Relaxed structures: Cs2K2ZnBi2

In Cs2K2ZnBi2, every Cs atom was replaced by Na or Rb. Each began in the structure of Cs2K2ZnBi2, and the atoms and the lattice relaxed within its symmetry.

Cs2K2ZnBi2 (R-3m), relaxed in PBEsol (GPAW):
{"group": "R-3m", "cell": {"a": 6.312, "c": 28.868}, "sites": [["Bi", "6c", 0, 0, 0.0884], ["Cs", "6c", 0, 0, 0.3737], ["K", "6c", 0, 0, 0.2095], ["Zn", "3a", 0, 0, 0]]}

Cs2K2ZnBi2 (R-3m), relaxed in N12 (VASP):
{"group": "R-3m", "cell": {"a": 6.46, "c": 29.344}, "sites": [["Bi", "6c", 0, 0, 0.0881], ["Cs", "6c", 0, 0, 0.3756], ["K", "6c", 0, 0, 0.2093], ["Zn", "3a", 0, 0, 0]]}

Cs2K2ZnBi2 (R-3m), relaxed in rVV10 (Quantum ESPRESSO):
{"group": "R-3m", "cell": {"a": 6.329, "c": 29.169}, "sites": [["Bi", "6c", 0, 0, 0.0896], ["Cs", "6c", 0, 0, 0.3733], ["K", "6c", 0, 0, 0.2095], ["Zn", "3a", 0, 0, 0]]}

Cs2K2ZnBi2 (R-3m), relaxed in r2SCAN (GPAW):
{"group": "R-3m", "cell": {"a": 6.414, "c": 29.065}, "sites": [["Bi", "6c", 0, 0, 0.0879], ["Cs", "6c", 0, 0, 0.3726], ["K", "6c", 0, 0, 0.2089], ["Zn", "3a", 0, 0, 0]]}

Cs2K2ZnBi2 (R-3m), relaxed in optB88-vdW (SIESTA):
{"group": "R-3m", "cell": {"a": 6.3, "c": 29.202}, "sites": [["Bi", "6c", 0, 0, 0.0897], ["Cs", "6c", 0, 0, 0.3729], ["K", "6c", 0, 0, 0.2097], ["Zn", "3a", 0, 0, 0]]}

Na2K2ZnBi2 (R-3m), unstable to distortion according to a learned potential, relaxed in HSE06 (VASP):
{"group": "R-3m", "cell": {"a": 5.751, "c": 29.991}, "sites": [["Bi", "6c", 0, 0, 0.0854], ["K", "6c", 0, 0, 0.2082], ["Na", "6c", 0, 0, 0.3918], ["Zn", "3a", 0, 0, 0]]}

Na2K2ZnBi2 (R-3m), unstable to distortion according to a learned potential, relaxed in optB88-vdW (SIESTA):
{"group": "R-3m", "cell": {"a": 5.693, "c": 29.799}, "sites": [["Bi", "6c", 0, 0, 0.0871], ["K", "6c", 0, 0, 0.2081], ["Na", "6c", 0, 0, 0.3889], ["Zn", "3a", 0, 0, 0]]}

Rb2K2ZnBi2 (R-3m), relaxed in N12 (VASP):
{"group": "R-3m", "cell": {"a": 6.282, "c": 29.446}, "sites": [["Bi", "6c", 0, 0, 0.0876], ["K", "6c", 0, 0, 0.2095], ["Rb", "6c", 0, 0, 0.379], ["Zn", "3a", 0, 0, 0]]}

Rb2K2ZnBi2 (R-3m), relaxed in rVV10 (Quantum ESPRESSO):
{"group": "R-3m", "cell": {"a": 6.172, "c": 29.284}, "sites": [["Bi", "6c", 0, 0, 0.0891], ["K", "6c", 0, 0, 0.2094], ["Rb", "6c", 0, 0, 0.3779], ["Zn", "3a", 0, 0, 0]]}

Rb2K2ZnBi2 (R-3m), relaxed in r2SCAN (GPAW):
{"group": "R-3m", "cell": {"a": 6.231, "c": 29.141}, "sites": [["Bi", "6c", 0, 0, 0.0875], ["K", "6c", 0, 0, 0.2091], ["Rb", "6c", 0, 0, 0.377], ["Zn", "3a", 0, 0, 0]]}

Rb2K2ZnBi2 (R-3m), relaxed in HSE06 (VASP):
{"group": "R-3m", "cell": {"a": 6.295, "c": 29.386}, "sites": [["Bi", "6c", 0, 0, 0.0877], ["K", "6c", 0, 0, 0.2095], ["Rb", "6c", 0, 0, 0.3809], ["Zn", "3a", 0, 0, 0]]}

Rb2K2ZnBi2 (R-3m), relaxed in optB88-vdW (SIESTA):
{"group": "R-3m", "cell": {"a": 6.144, "c": 29.298}, "sites": [["Bi", "6c", 0, 0, 0.0892], ["K", "6c", 0, 0, 0.2099], ["Rb", "6c", 0, 0, 0.3771], ["Zn", "3a", 0, 0, 0]]}

Rb2K2ZnBi2 (R-3m), held on the lattice of Cs2K2ZnBi2, relaxed in PBEsol (GPAW):
{"group": "R-3m", "cell": {"a": 6.312, "c": 28.869}, "sites": [["Bi", "6c", 0, 0, 0.0885], ["K", "6c", 0, 0, 0.2102], ["Rb", "6c", 0, 0, 0.3809], ["Zn", "3a", 0, 0, 0]]}

Rb2K2ZnBi2 (R-3m), held on the lattice of Cs2K2ZnBi2, relaxed in HSE06 (VASP):
{"group": "R-3m", "cell": {"a": 6.477, "c": 29.298}, "sites": [["Bi", "6c", 0, 0, 0.0881], ["K", "6c", 0, 0, 0.2099], ["Rb", "6c", 0, 0, 0.3845], ["Zn", "3a", 0, 0, 0]]}

Rb2K2ZnBi2 (R-3m), held on the lattice of Cs2K2ZnBi2, relaxed in optB88-vdW (SIESTA):
{"group": "R-3m", "cell": {"a": 6.3, "c": 29.201}, "sites": [["Bi", "6c", 0, 0, 0.0897], ["K", "6c", 0, 0, 0.2107], ["Rb", "6c", 0, 0, 0.3798], ["Zn", "3a", 0, 0, 0]]}
